Computed properties of Hf3Fe2In (P4/mmm)

The starting structure is a calculated one from the Alexandria database (agm005792247).

Our DFT code relaxed the cell in r2SCAN, with our DFT code's soft PAW datasets, plane waves to 500 eV, Gaussian smearing of 0.1 eV. That geometry also served for the hybrid HSE06 (our DFT code). A copy was also relaxed with PBEsol (our DFT code) and the machine-learned potential PET-OMat-S.

Computing times, on virtual CPUs of a shared AMD EPYC server
Method | k-points | One run
r2SCAN (our DFT code) | 13×13×4 | 58 s on 1 CPU
r2SCAN (VASP) | 13×13×4 | not given
PBEsol (our DFT code) | 13×13×4 | 40 s on 1 CPU
mBEEF (VASP) | 13×13×4 | not given
r2SCAN+rVV10 (our DFT code) | 13×13×4 | 40 s on 1 CPU
HSE06 (our DFT code) | 12×12×4 | 51 s on 8 CPUs
PET-OMat-S | n/a | under 1 s on 1 CPU
PBEsol+DMFT (w2dynamics) | 12×12×4 | not given
One run is the wall time to compute the 6-atom cell from scratch, at fixed geometry with those k-points, plus any analysis of its bands, orbitals and charges, which differs between methods. DMFT's k-points and times are for primitive cells, which can have fewer atoms, and one run covers its bands and all the iterations of its loop.

The properties listed below are for a state with no moment on Fe. HSE06 tends to make a metal's bands too wide and its moments too large, so a GGA is often nearer to measurement. The density of states is a broadened average over interpolated bands, and can be 20% or more from the value at the Fermi level itself.

data_Hf3Fe2In
_symmetry_space_group_name_H-M 'P4/mmm'
_symmetry_Int_Tables_number 123
_cell_length_a 3.063
_cell_length_b 3.063
_cell_length_c 11.168
_cell_angle_alpha 90
_cell_angle_beta 90
_cell_angle_gamma 90
loop_
_atom_site_label
_atom_site_fract_x
_atom_site_fract_y
_atom_site_fract_z
Fe1 0.5 0.5 0.1424
In1 0.5 0.5 0.5
Hf1 0 0 0
Hf2 0 0 0.2849

Property | r2SCAN | HSE06 | PBEsol | PET-OMat-S
Formation energy (eV/atom) | −0.128 | n/a | −0.286 | −0.257
Volume per atom (Å³) | 17.46 | n/a | 17.06 | 17.70
Bulk modulus (GPa) | n/a | n/a | 138 | 116
Density of states at E_F (states/eV per atom) | 0.55 | 0.42 | 0.70 | n/a
Shear modulus (GPa) | n/a | n/a | 67 | 51
Debye temperature from elasticity (K) | n/a | n/a | 301 | 264
Highest phonon at Γ (cm⁻¹) | n/a | n/a | 241 | 232

It has no band gap in r2SCAN, and the states at the Fermi level are mainly Hf d and Fe d. It has none in HSE06 either. Dynamical mean-field theory (PBEsol+DMFT in w2dynamics; U = 6.6 eV and J = 0.82 eV on Fe d) describes the paramagnet at 600 K. Such results depend on U and J. The paramagnet is a Fermi liquid. It has a mass enhancement of 1.2 and no large unscreened d moment.

At 0 K, PBEsol finds no imaginary vibration at the zone centre.